Relaxed structures: WTaSe3Te

Biaxial strain was applied to WTaSe3Te in the (0001) plane. Positive strain is tensile. The atoms and the rest of the lattice relaxed, so that the only stress is the imposed one.

WTaSe3Te (P3m1), -2.4% biaxial strain in the (0001) plane, relaxed in rev-vdW-DF2 (VASP):
{"group": "P3m1", "cell": {"a": 3.351, "c": 13.329}, "sites": [["Se", "1b", "1/3", "2/3", 0.1154], ["Se", "1c", "2/3", "1/3", 0.6251], ["Se", "1c", "2/3", "1/3", 0.8827], ["Ta", "1b", "1/3", "2/3", 0.7542], ["Te", "1b", "1/3", "2/3", 0.3831], ["W", "1c", "2/3", "1/3", 0.2395]]}

WTaSe3Te (P3m1), -1.2% biaxial strain in the (0001) plane, relaxed in rev-vdW-DF2 (VASP):
{"group": "P3m1", "cell": {"a": 3.392, "c": 13.258}, "sites": [["Se", "1b", "1/3", "2/3", 0.1161], ["Se", "1c", "2/3", "1/3", 0.6256], ["Se", "1c", "2/3", "1/3", 0.8822], ["Ta", "1b", "1/3", "2/3", 0.7541], ["Te", "1b", "1/3", "2/3", 0.3826], ["W", "1c", "2/3", "1/3", 0.2395]]}

WTaSe3Te (P3m1), +1.2% biaxial strain in the (0001) plane, relaxed in rev-vdW-DF2 (VASP):
{"group": "P3m1", "cell": {"a": 3.475, "c": 13.115}, "sites": [["Se", "1b", "1/3", "2/3", 0.1172], ["Se", "1c", "2/3", "1/3", 0.6264], ["Se", "1c", "2/3", "1/3", 0.8814], ["Ta", "1b", "1/3", "2/3", 0.754], ["Te", "1b", "1/3", "2/3", 0.3815], ["W", "1c", "2/3", "1/3", 0.2394]]}

WTaSe3Te (P3m1), +2.4% biaxial strain in the (0001) plane, relaxed in rev-vdW-DF2 (VASP):
{"group": "P3m1", "cell": {"a": 3.516, "c": 13.049}, "sites": [["Se", "1b", "1/3", "2/3", 0.1177], ["Se", "1c", "2/3", "1/3", 0.6269], ["Se", "1c", "2/3", "1/3", 0.8811], ["Ta", "1b", "1/3", "2/3", 0.754], ["Te", "1b", "1/3", "2/3", 0.3809], ["W", "1c", "2/3", "1/3", 0.2393]]}

WTaSe3Te (P3m1), +2.4% biaxial strain in the (0001) plane, other dimensions held, relaxed in rev-vdW-DF2 (VASP):
{"group": "P3m1", "cell": {"a": 3.516, "c": 13.196}, "sites": [["Se", "1b", "1/3", "2/3", 0.119], ["Se", "1c", "2/3", "1/3", 0.6282], ["Se", "1c", "2/3", "1/3", 0.8798], ["Ta", "1b", "1/3", "2/3", 0.754], ["Te", "1b", "1/3", "2/3", 0.3796], ["W", "1c", "2/3", "1/3", 0.2394]]}
